Computed properties of Zr4O7S (Pmm2)

The starting structure is that of ZrO2 (P4_2/nmc), with 1/8 of the O replaced by S in one ordered arrangement.

Structure relaxed by PBEsol in a DFT program. Also run on that structure: the hybrid HSE03. Relaxed separately: the machine-learned potential MACE-MPA-0.

Computing times, on virtual CPUs of a shared Intel Xeon (Granite Rapids) server
Method | k-points | One run
PBEsol | 8×9×3 | 1.8 min on 1 CPU
r2SCAN | 8×9×3 | 77 s on 1 CPU
HSE03 | 5×5×2 | 6.4 min on 1 CPU
MACE-MPA-0 | n/a | under 1 s on 1 CPU
One run is the wall time to compute the 12-atom cell from scratch, at fixed geometry with those k-points, plus any analysis of its bands, orbitals and charges, which differs between methods.

A machine-learned potential finds that this structure, once disturbed, distorts and gains at least 9 meV per atom. The formation energy's elemental references include the S8 molecule.

{"space_group": "Pmm2 (No. 25)", "abc_angstrom": [3.487, 3.749, 12.015], "angles": [90, 90, 90], "sites": [["O", "1c", 0.5, 0, 0.8141], ["O", "1c", 0.5, 0, 0.6025], ["O", "1b", 0, 0.5, 0.651], ["O", "1b", 0, 0.5, 0.8755], ["O", "1c", 0.5, 0, 0.3845], ["O", "1c", 0.5, 0, 0.0297], ["O", "1b", 0, 0.5, 0.4359], ["S", "1b", 0, 0.5, 0.1732], ["Zr", "1a", 0, 0, 0.9539], ["Zr", "1d", 0.5, 0.5, 0.7432], ["Zr", "1a", 0, 0, 0.5206], ["Zr", "1d", 0.5, 0.5, 0.3158]]}

Method | Band gap (eV) | Formation energy (eV/atom) | Volume per atom (Å³) | Harmonic-mean hole mass (m_e)
PBEsol | 1.69 | −3.157 | 13.09 | 1.15
HSE03 | 2.52 | n/a | n/a | n/a
MACE-MPA-0 | n/a | −3.152 | 13.41 | n/a

In PBEsol the gap is nearly direct; the valence edge is mainly S p and O p; the conduction edge is mainly Zr d.

At 0 K, MACE-MPA-0 finds it unstable, with imaginary vibration at the zone centre (down to 116i cm⁻¹).